Relaxed structures: Mo2SSe3

In a sheet of Mo2SSe3, every Mo atom was replaced by Nb, Sn or Re. Each began in the structure of Mo2SSe3, and the atoms and the in-plane lattice relaxed within its symmetry.

A sheet of Nb2SSe3, held on the lattice of Mo2SSe3, relaxed in PBEsol (VASP):
6
Lattice="0 3.2357 0 -5.6003 0 0 0 0 16.4112" pbc="T T F"
Se -4.608 1.618 6.425
S -1.805 0 6.655
Nb -3.676 0 8.191
Nb -0.873 1.618 8.187
Se -4.606 1.618 9.945
Se -1.81 0 9.952
